Relaxed structures: GaAl2NP2

In GaAl2NP2, every N atom was replaced by As or Sb. Each began in the structure of GaAl2NP2, and the atoms and the lattice relaxed within its symmetry.

GaAl2NP2 (Cm), relaxed in r2SCAN (VASP):
{"group": "Cm", "cell": {"a": 12.022, "b": 3.589, "c": 5.062, "beta": 114.7}, "sites": [["Al", "2a", 0.334, 0, 0.2739], ["Al", "2a", 0.4771, 0.5, 0.0113], ["Ga", "2a", 0.1864, 0.5, 0.7152], ["N", "2a", 0.3362, 0.5, 0.0917], ["P", "2a", 0.1706, 0, 0.4146], ["P", "2a", 0.4956, 0, 0.7433]]}
